Relaxed structures: LuNbO4

In LuNbO4, every Lu atom was replaced by Al, Y or La. Each began in the structure of LuNbO4, and the atoms and the lattice relaxed within its symmetry.

LuNbO4 (P2/c), relaxed in r2SCAN+D3(BJ)-ATM:
{"group": "P2/c", "cell": {"a": 5.042, "b": 5.339, "c": 5.238, "beta": 95.23}, "sites": [["Lu", "2e", 0, 0.2412, 0.75], ["Nb", "2f", 0.5, 0.2902, 0.25], ["O", "4g", 0.2505, 0.0728, 0.0883], ["O", "4g", 0.2601, 0.4411, 0.4788]]}

AlNbO4 (P2/c), relaxed in r2SCAN+D3(BJ)-ATM:
{"group": "P2/c", "cell": {"a": 4.536, "b": 5.436, "c": 4.858, "beta": 92.0}, "sites": [["Al", "2e", 0, 0.1574, 0.75], ["Nb", "2f", 0.5, 0.3099, 0.25], ["O", "4g", 0.2228, 0.1095, 0.4307], ["O", "4g", 0.2661, 0.3824, 0.9135]]}

YNbO4 (P2/c), relaxed in r2SCAN+D3(BJ)-ATM:
{"group": "P2/c", "cell": {"a": 5.098, "b": 5.412, "c": 5.303, "beta": 95.62}, "sites": [["Nb", "2f", 0.5, 0.2954, 0.25], ["O", "4g", 0.2535, 0.0778, 0.0942], ["O", "4g", 0.2635, 0.4407, 0.4796], ["Y", "2e", 0, 0.2409, 0.75]]}

LaNbO4 (P2/c), relaxed in r2SCAN+D3(BJ)-ATM:
{"group": "P2/c", "cell": {"a": 5.292, "b": 5.691, "c": 5.486, "beta": 95.79}, "sites": [["La", "2e", 0, 0.2395, 0.75], ["Nb", "2f", 0.5, 0.3097, 0.25], ["O", "4g", 0.2628, 0.0969, 0.1102], ["O", "4g", 0.2748, 0.4397, 0.4833]]}

LaNbO4 (P2/c), held on the lattice of LuNbO4, relaxed in r2SCAN:
{"group": "P2/c", "cell": {"a": 5.05, "b": 5.358, "c": 5.246, "beta": 95.29}, "sites": [["La", "2e", 0, 0.2393, 0.75], ["Nb", "2f", 0.5, 0.2973, 0.25], ["O", "4g", 0.2691, 0.4456, 0.4776], ["O", "4g", 0.2709, 0.0704, 0.0903]]}

LaNbO4 (P2/c), held on the lattice of LuNbO4, relaxed in PBEsol:
{"group": "P2/c", "cell": {"a": 5.039, "b": 5.332, "c": 5.224, "beta": 95.72}, "sites": [["La", "2e", 0, 0.2392, 0.75], ["Nb", "2f", 0.5, 0.299, 0.25], ["O", "4g", 0.2685, 0.4464, 0.4792], ["O", "4g", 0.2701, 0.0689, 0.0902]]}

LaNbO4 (P2/c), held on the lattice of LuNbO4, relaxed in r2SCAN+D3(BJ)-ATM:
{"group": "P2/c", "cell": {"a": 5.042, "b": 5.339, "c": 5.238, "beta": 95.22}, "sites": [["La", "2e", 0, 0.2394, 0.75], ["Nb", "2f", 0.5, 0.2962, 0.25], ["O", "4g", 0.269, 0.4459, 0.4771], ["O", "4g", 0.2715, 0.0689, 0.0888]]}
